Relaxed structures: InPS2Se2

In InPS2Se2, every In atom was replaced by Al, Ga or Tl. Each began in the structure of InPS2Se2, and the atoms and the lattice relaxed within its symmetry.

InPS2Se2 (C2), relaxed in TM (VASP):
{"group": "C2", "cell": {"a": 8.17, "b": 9.052, "c": 5.758, "beta": 134.02}, "sites": [["In", "2a", 0, 0.998, 0], ["P", "2b", 0, 0.2432, 0.5], ["S", "4c", 0.2332, 0.128, 0.9228], ["Se", "4c", 0.1976, 0.3722, 0.4381]]}

AlPS2Se2 (C2), relaxed in PBEsol (our DFT code):
{"group": "C2", "cell": {"a": 8.022, "b": 8.84, "c": 5.585, "beta": 133.9}, "sites": [["Al", "2a", 0, 0.9976, 0], ["P", "2b", 0, 0.7557, 0.5], ["S", "4c", 0.2202, 0.8781, 0.502], ["Se", "4c", 0.2204, 0.6245, 0.9691]]}

AlPS2Se2 (C2), relaxed in TM (VASP):
{"group": "C2", "cell": {"a": 8.034, "b": 8.777, "c": 5.605, "beta": 134.21}, "sites": [["Al", "2a", 0, 0.997, 0], ["P", "2b", 0, 0.7562, 0.5], ["S", "4c", 0.2206, 0.8771, 0.5015], ["Se", "4c", 0.2231, 0.6255, 0.9706]]}

GaPS2Se2 (C2), relaxed in r2SCAN (our DFT code):
{"group": "C2", "cell": {"a": 8.112, "b": 9.055, "c": 5.641, "beta": 133.93}, "sites": [["Ga", "2a", 0, 0.9999, 0], ["P", "2b", 0, 0.2438, 0.5], ["S", "4c", 0.2137, 0.1265, 0.9332], ["Se", "4c", 0.2231, 0.3724, 0.4817]]}

GaPS2Se2 (C2), relaxed in PBEsol (our DFT code):
{"group": "C2", "cell": {"a": 7.947, "b": 9.011, "c": 5.529, "beta": 133.9}, "sites": [["Ga", "2a", 0, 0.9997, 0], ["P", "2b", 0, 0.244, 0.5], ["S", "4c", 0.2241, 0.1253, 0.9414], ["Se", "4c", 0.221, 0.3736, 0.4678]]}

GaPS2Se2 (C2), relaxed in TM (VASP):
{"group": "C2", "cell": {"a": 7.972, "b": 8.914, "c": 5.574, "beta": 134.34}, "sites": [["Ga", "2a", 0, 0.0033, 0], ["P", "2b", 0, 0.2434, 0.5], ["S", "4c", 0.226, 0.1254, 0.9425], ["Se", "4c", 0.2227, 0.372, 0.4713]]}

TlPS2Se2 (C2), relaxed in PBEsol (our DFT code):
{"group": "C2", "cell": {"a": 8.183, "b": 9.291, "c": 5.691, "beta": 133.54}, "sites": [["P", "2b", 0, 0.2436, 0.5], ["S", "4c", 0.2366, 0.1293, 0.9168], ["Se", "4c", 0.1822, 0.3746, 0.414], ["Tl", "2a", 0, 0.9901, 0]]}

TlPS2Se2 (C2), relaxed in TM (VASP):
{"group": "C2", "cell": {"a": 8.201, "b": 9.169, "c": 5.781, "beta": 133.7}, "sites": [["P", "2b", 0, 0.243, 0.5], ["S", "4c", 0.2365, 0.1315, 0.9164], ["Se", "4c", 0.1855, 0.3733, 0.4205], ["Tl", "2a", 0, 0.989, 0]]}

TlPS2Se2 (C2), held on the lattice of InPS2Se2, relaxed in r2SCAN (our DFT code):
{"group": "C2", "cell": {"a": 8.32, "b": 9.282, "c": 5.817, "beta": 133.86}, "sites": [["P", "2b", 0, 0.2433, 0.5], ["S", "4c", 0.2296, 0.1315, 0.9133], ["Se", "4c", 0.1861, 0.3725, 0.428], ["Tl", "2a", 0, 0.9902, 0]]}

TlPS2Se2 (C2), held on the lattice of InPS2Se2, relaxed in PBEsol (our DFT code):
{"group": "C2", "cell": {"a": 8.155, "b": 9.164, "c": 5.699, "beta": 133.83}, "sites": [["P", "2b", 0, 0.2435, 0.5], ["S", "4c", 0.2403, 0.1281, 0.9188], ["Se", "4c", 0.181, 0.3754, 0.4109], ["Tl", "2a", 0, 0.9909, 0]]}

TlPS2Se2 (C2), held on the lattice of InPS2Se2, relaxed in TM (VASP):
{"group": "C2", "cell": {"a": 8.171, "b": 9.054, "c": 5.759, "beta": 134.06}, "sites": [["P", "2b", 0, 0.243, 0.5], ["S", "4c", 0.2409, 0.1306, 0.9206], ["Se", "4c", 0.1843, 0.3735, 0.4163], ["Tl", "2a", 0, 0.9903, 0]]}
